Au6AgIn3 (P21/m)

The starting structure is a calculated one from the Alexandria database (agm006013967).

Method
Our DFT code relaxed the cell in PBEsol, with our DFT code's soft PAW datasets, plane waves to 420 eV, Gaussian smearing of 0.1 eV. That geometry also served for the hybrid HSE06 (our DFT code). A copy was also relaxed with the machine-learned potential PET-OMAD-S.

Computing times, on virtual CPUs of a shared AMD EPYC server
Method | k-points | One run
PBEsol (our DFT code) | 4×7×3 | 82 s on 2 CPUs
TM (VASP) | 4×7×3 | not given
r2SCAN (our DFT code) | 4×7×3 | 61 s on 2 CPUs
r2SCAN (VASP) | 4×7×3 | not given
HSE06 (our DFT code) | 4×7×3 | 1.7 min on 12 CPUs
PET-OMAD-S | n/a | under 1 s on 1 CPU
One run is the wall time to compute the 20-atom cell from scratch, at fixed geometry with those k-points, plus any analysis of its bands, orbitals and charges, which differs between methods.

PBEsol: This metal's shear constants change too much with the k-mesh or smearing to give. HSE06 tends to make a metal's bands too wide and its moments too large, so a GGA is often nearer to measurement. The density of states is a broadened average over interpolated bands, and can be 20% or more from the value at the Fermi level itself.

Structure
data_Au6AgIn3
_symmetry_space_group_name_H-M 'P21/m'
_symmetry_Int_Tables_number 11
_cell_length_a 8.397
_cell_length_b 4.63
_cell_length_c 10.346
_cell_angle_alpha 90
_cell_angle_beta 103.55
_cell_angle_gamma 90
loop_
_atom_site_label
_atom_site_fract_x
_atom_site_fract_y
_atom_site_fract_z
Ag1 0.1346 0.75 0.0948
In1 0.6253 0.25 0.1108
In2 0.346 0.25 0.5332
In3 0.0301 0.25 0.6654
Au1 0.9767 0.25 0.1829
Au2 0.8189 0.25 0.4007
Au3 0.3134 0.75 0.3768
Au4 0.4945 0.75 0.1805
Au5 0.3211 0.25 0.2254
Au6 0.2124 0.25 0.9458

Stability
At 0 K, PBEsol finds no imaginary vibration at the zone centre.

Properties
Property | PBEsol | HSE06 | PET-OMAD-S
Formation energy (eV/atom) | −0.127 | n/a | −0.117
Volume per atom (Å³) | 19.55 | n/a | 19.45
Bulk modulus (GPa) | 80 | n/a | 90
Density of states within 0.4 eV of E_F (states/eV per atom) | 0.30 | 0.25 | n/a
Highest phonon at Γ (cm⁻¹) | 174 | n/a | 174

It has no band gap in PBEsol. It has none in HSE06 either.